BaHfSb2 (R-3m)

BaHfSb2 was built from BaHfAs2 (R-3m) by replacing As by Sb.

How was it computed?
r2SCAN: meta-GGA DFT (our DFT code), gave the structure
HSE06: hybrid DFT (our DFT code), relaxed for itself
PBEsol: plane-wave DFT (our DFT code), relaxed for itself
RPA@r2SCAN: random-phase approximation (VASP), at the r2SCAN geometry

Computing times, on virtual CPUs of a shared AMD EPYC server
Method | k-points | One run
r2SCAN (our DFT code) | 10×10×10 | 66 s on 1 CPU
PBEsol (our DFT code) | 10×10×10 | 59 s on 1 CPU
v2-sregTM (VASP) | 10×10×10 | not given
SCAN (VASP) | 10×10×10 | not given
HSE06 (our DFT code) | 8×8×8 | 31 s on 8 CPUs
RPA@r2SCAN (VASP) | n/a | not given
One run is the wall time to compute the 4-atom cell from scratch, at fixed geometry with those k-points, plus any analysis of its bands, orbitals and charges, which differs between methods. The RPA's time for a cell covers about twenty starts of its program, on the primitive cell and several k-meshes, which count as one run.

The RPA's numerical error is about 5 meV per atom in a crystal with a clear gap and 15 in one without, or at times three times that, so it doesn't resolve smaller differences. The Fermi velocity is from interpolated bands, which at times puts it 10 to 20% too low. HSE06 tends to make a metal's bands too wide and its moments too large, so a GGA is often nearer to measurement. The density of states is a broadened average over interpolated bands, and can be 20% or more from the value at the Fermi level itself.

Where are the atoms?
data_BaHfSb2
_symmetry_space_group_name_H-M 'R-3m'
_symmetry_Int_Tables_number 166
_cell_length_a 4.365
_cell_length_b 4.365
_cell_length_c 23.511
_cell_angle_alpha 90
_cell_angle_beta 90
_cell_angle_gamma 120
loop_
_atom_site_label
_atom_site_fract_x
_atom_site_fract_y
_atom_site_fract_z
Sb1 0 0 0.233
Ba1 0 0 0
Hf1 0 0 0.5

What does the calculation predict?
Property | r2SCAN | HSE06 | PBEsol | RPA@r2SCAN
Formation energy (eV/atom) | −0.926 | −0.901 | −0.756 | −0.865
Volume per atom (Å³) | 32.33 | 32.14 | 30.85 | n/a
Bulk modulus (GPa) | n/a | 53 | 55 | n/a
Density of states at E_F (states/eV per atom) | 0.18 | 0.14 | 0.23 | n/a
Shear modulus (GPa) | n/a | 30 | 27 | n/a
Debye temperature from elasticity (K) | n/a | 211 | 202 | n/a
Highest phonon at Γ (cm⁻¹) | 142 | 146 | 145 | n/a
Mean Fermi velocity (10⁵ m/s) | 5.6 | n/a | 6.1 | n/a

It has no band gap in r2SCAN, and the states at the Fermi level are mainly Sb p and Hf d. It has none in HSE06 either.

What is known of its stability?
At 0 K, r2SCAN finds no imaginary vibration at the zone centre.